Computed properties of In2Ga2AlAs3P2 (Cm)

This crystal was modelled from In2Ga2AlP5 (Cm; itself made from InP by substitution) by replacing 60% of the P by As in an ordered pattern.

We optimised the atoms and lattice with plane-wave PBEsol in VASP, keeping the symmetry. We then ran the hybrid HSE06@PBE (GPAW) on the result.

Computing times, on virtual CPUs of a shared server
Method | k-points | One run
PBEsol (VASP) | 7×7×7 | not given
r2SCAN (VASP) | 7×7×7 | not given
HSE06@PBE (GPAW) | 4×4×4 | 8.9 min on 6 CPUs
One run is the wall time to compute the 10-atom cell from scratch, at fixed geometry with those k-points, plus any analysis of its bands, orbitals and charges, which differs between methods.

The formation energy's elemental references include orthorhombic P.

The crystal is monoclinic (Cm). Its primitive cell in JSON:
{"lattice_angstrom": [[0.0, -4.0496, 0.0], [6.7373, 2.0248, -0.0062], [1.8294, 2.0248, 8.6676]], "species": ["Al", "As", "As", "As", "P", "P", "Ga", "Ga", "In", "In"], "fractional": [[0.8044, 0.3989, 0.2099], [0.2145, 0.8561, 0.5729], [0.6062, 0.0621, 0.1503], [0.7911, 0.6281, 0.954], [0.9985, 0.2694, 0.7276], [0.3917, 0.4352, 0.3482], [0.405, 0.2151, 0.5949], [0.1954, 0.5858, 0.805], [0.9949, 0.0091, 0.9807], [0.5983, 0.7901, 0.4065]]}

At 0 K, the machine-learned potential SevenNet-l3i5 finds no imaginary vibration in a supercell of 80 atoms. Its PBEsol energy of mixing from In2Ga2AlP5 and In2Ga2AlAs5 in the Cm structure is +7 meV/atom.

Property | Method and value
Band gap (eV) | PBEsol gives 0.59, HSE06@PBE gives 1.37
Formation energy (eV/atom) | PBEsol gives −0.298
Volume per atom (Å³) | PBEsol gives 23.65

In PBEsol the gap is direct; the valence edge is mainly As p. The tight-binding model GFN1-xTB has no result, as it failed a test of convergence.